Relaxed structures: Hf3ZrO8

In Hf3ZrO8, every Zr atom was replaced by Ti or Sn. Each began in the structure of Hf3ZrO8, and the atoms and the lattice relaxed within its symmetry.

Hf3ZrO8 (P4/mmm), unstable to distortion according to a learned potential, relaxed in PBE (GPAW):
{"group": "P4/mmm", "cell": {"a": 3.604, "c": 10.194}, "sites": [["Hf", "1b", 0, 0, 0.5], ["Hf", "2h", 0.5, 0.5, 0.2501], ["O", "4i", 0, 0.5, 0.1253], ["O", "4i", 0, 0.5, 0.3751], ["Zr", "1a", 0, 0, 0]]}

Hf3TiO8 (P4/mmm), unstable to distortion according to a learned potential, relaxed in PBE (GPAW):
{"group": "P4/mmm", "cell": {"a": 3.563, "c": 10.075}, "sites": [["Hf", "1b", 0, 0, 0.5], ["Hf", "2h", 0.5, 0.5, 0.2458], ["O", "4i", 0, 0.5, 0.1195], ["O", "4i", 0, 0.5, 0.3731], ["Ti", "1a", 0, 0, 0]]}

Hf3SnO8 (P4/mmm), unstable to distortion according to a learned potential, relaxed in PBE (GPAW):
{"group": "P4/mmm", "cell": {"a": 3.61, "c": 10.209}, "sites": [["Hf", "1b", 0, 0, 0.5], ["Hf", "2h", 0.5, 0.5, 0.251], ["O", "4i", 0, 0.5, 0.1259], ["O", "4i", 0, 0.5, 0.3754], ["Sn", "1a", 0, 0, 0]]}

Hf3TiO8 (P4/mmm), held on the lattice of Hf3ZrO8, relaxed in PBE (GPAW):
{"group": "P4/mmm", "cell": {"a": 3.604, "c": 10.194}, "sites": [["Hf", "1b", 0, 0, 0.5], ["Hf", "2h", 0.5, 0.5, 0.2461], ["O", "4i", 0, 0.5, 0.1199], ["O", "4i", 0, 0.5, 0.3732], ["Ti", "1a", 0, 0, 0]]}
